Crystal record: CuZnS2 (P-4m2)

The starting structure is that of ZnS (F-43m), with 1/2 of the Zn replaced by Cu in one ordered arrangement.

Structure relaxed by PBE in the program GPAW. Relaxed separately: the machine-learned potential PET-OMAD-S.

Computing times, on virtual CPUs of a shared server
Method | k-points | One run
PBE (GPAW) | 9×9×6 | 60 s on 2 CPUs
TPSS (VASP) | 9×9×6 | not given
PET-OMAD-S | n/a | under 1 s on 1 CPU
One run is the wall time to compute the 4-atom cell from scratch, at fixed geometry with those k-points, plus any analysis of its bands, orbitals and charges, which differs between methods.

The density of states is a broadened average over interpolated bands, and can be 20% or more from the value at the Fermi level itself. The formation energy's elemental references include the S8 molecule.

Property | Method and value
Formation energy (eV/atom) | PBE gives −0.457, PET-OMAD-S gives −0.467
Bulk modulus (GPa) | PBE gives 74, PET-OMAD-S gives 81
Density of states within 0.4 eV of E_F (states/eV per atom) | PBE gives 0.59
Shear modulus (GPa) | PBE gives 22, PET-OMAD-S gives 18

At 0 K, PBE finds no imaginary vibration at the zone centre.

The crystal is tetragonal, P-4m2 (No. 115), with a = 3.738 Å, c = 5.446 Å. Its sites are S 2g (1/2, 0, 0.257); Cu 1c (1/2, 1/2, 1/2); Zn 1a (0, 0, 0).